Computed properties of MgTiCu4 (F-43m)

MgTiCu4 was modelled from MgZrCu4 (F-43m) by replacing Zr by Ti.

We optimised the atoms and lattice with plane-wave r2SCAN in our DFT code, keeping the symmetry. For comparison we relaxed it with PBEsol (our DFT code).

Computing times, on virtual CPUs of a shared Intel Xeon server
Method | k-points | One run
r2SCAN (our DFT code) | 9×9×9 | 50 s on 1 CPU
PBEsol (our DFT code) | 9×9×9 | 50 s on 1 CPU
r2SCAN-L (VASP) | 9×9×9 | not given
r2SCAN+SOC (our DFT code) | 9×9×9 | 2.2 min on 1 CPU
HSE06 (our DFT code) | 7×7×7 | 93 s on 4 CPUs
One run is the wall time to compute the 6-atom cell from scratch, at fixed geometry with those k-points, plus any analysis of its bands, orbitals and charges, which differs between methods.

The plasma energy is the unscreened one, from the bands' slopes on the Fermi surface, which was sampled on a fine grid of its own, and not on the k-mesh. It is not the plasmon's energy, which is shifted by transitions between bands. Among metals that have been measured, Drude fits to optical data mostly come within 10% of such values for simple and noble metals. They are up to about 40% lower for transition metals and their compounds, and lower still for strongly correlated ones. The resistivity is only the part that phonons cause in a perfect, ordered crystal, by the Boltzmann equation with harmonic phonons and no thermal expansion. In tests, half of 74 compounds measured 1.1 to 2 times r2SCAN's value, or 1.2 to 2.1 times PBEsol's, in part from their defects. A quarter measured more, carbides often several times as much, and a few about a third less than was computed.

data_MgTiCu4
_symmetry_space_group_name_H-M 'F-43m'
_symmetry_Int_Tables_number 216
_cell_length_a 6.874
_cell_length_b 6.874
_cell_length_c 6.874
_cell_angle_alpha 90
_cell_angle_beta 90
_cell_angle_gamma 90
loop_
_atom_site_label
_atom_site_fract_x
_atom_site_fract_y
_atom_site_fract_z
Mg1 0 0 0
Cu1 0.125 0.125 0.625
Ti1 0.25 0.25 0.25

Property | r2SCAN | PBEsol
Formation energy (eV/atom) | −0.067 | −0.072
Volume per atom (Å³) | 13.54 | 13.36
Resistivity from phonons at 300 K (mean over directions), in μΩ cm | 32.4 | 35.2
Drude plasma energy (mean over directions), in eV | 2.71 | 2.57

It has no band gap in r2SCAN. It has none in HSE06 either.

At 0 K, r2SCAN finds no imaginary vibration in a supercell of 48 atoms.